Relaxed structures: Co2Pt2PdNi

In Co2Pt2PdNi, every Co atom was replaced by Mn or Fe. Each began in the structure of Co2Pt2PdNi, and the atoms and the lattice relaxed within its symmetry.

Co2Pt2PdNi (P4mm), spin-polarized, relaxed in LDA (GPAW):
{"group": "P4mm", "cell": {"a": 2.636, "c": 10.769}, "sites": [["Co", "1a", 0, 0, 0.3352], ["Co", "1a", 0, 0, 0.9977], ["Ni", "1a", 0, 0, 0.6672], ["Pd", "1b", 0.5, 0.5, 0.8338], ["Pt", "1b", 0.5, 0.5, 0.1656], ["Pt", "1b", 0.5, 0.5, 0.5005]]}

Co2Pt2PdNi (P4mm), spin-polarized, relaxed in SCAN+rVV10 (VASP):
{"group": "P4mm", "cell": {"a": 2.648, "c": 10.948}, "sites": [["Co", "1a", 0, 0, 0.335], ["Co", "1a", 0, 0, 0.9997], ["Ni", "1a", 0, 0, 0.6653], ["Pd", "1b", 0.5, 0.5, 0.8324], ["Pt", "1b", 0.5, 0.5, 0.1668], ["Pt", "1b", 0.5, 0.5, 0.5008]]}

Mn2Pt2PdNi (P4mm), spin-polarized, relaxed in LDA (GPAW) (doubtful):
{"group": "P4mm", "cell": {"a": 2.634, "c": 10.879}, "sites": [["Mn", "1a", 0, 0, 0.3365], ["Mn", "1a", 0, 0, 0.9978], ["Ni", "1a", 0, 0, 0.666], ["Pd", "1b", 0.5, 0.5, 0.8314], ["Pt", "1b", 0.5, 0.5, 0.1688], ["Pt", "1b", 0.5, 0.5, 0.4995]]}

Mn2Pt2PdNi (P4mm), spin-polarized, relaxed in SCAN+rVV10 (VASP) (doubtful):
{"group": "P4mm", "cell": {"a": 2.832, "c": 10.457}, "sites": [["Mn", "1a", 0, 0, 0.3375], ["Mn", "1a", 0, 0, 0.9953], ["Ni", "1a", 0, 0, 0.6668], ["Pd", "1b", 0.5, 0.5, 0.8251], ["Pt", "1b", 0.5, 0.5, 0.1655], ["Pt", "1b", 0.5, 0.5, 0.5098]]}

Fe2Pt2PdNi (P4mm), spin-polarized, relaxed in LDA (GPAW):
{"group": "P4mm", "cell": {"a": 2.648, "c": 10.875}, "sites": [["Fe", "1a", 0, 0, 0.3356], ["Fe", "1a", 0, 0, 0.997], ["Ni", "1a", 0, 0, 0.6672], ["Pd", "1b", 0.5, 0.5, 0.8316], ["Pt", "1b", 0.5, 0.5, 0.166], ["Pt", "1b", 0.5, 0.5, 0.5025]]}

Fe2Pt2PdNi (P4mm), spin-polarized, relaxed in SCAN+rVV10 (VASP):
{"group": "P4mm", "cell": {"a": 2.678, "c": 10.998}, "sites": [["Fe", "1a", 0, 0, 0.3355], ["Fe", "1a", 0, 0, 0.9988], ["Ni", "1a", 0, 0, 0.6654], ["Pd", "1b", 0.5, 0.5, 0.8298], ["Pt", "1b", 0.5, 0.5, 0.1664], ["Pt", "1b", 0.5, 0.5, 0.5041]]}
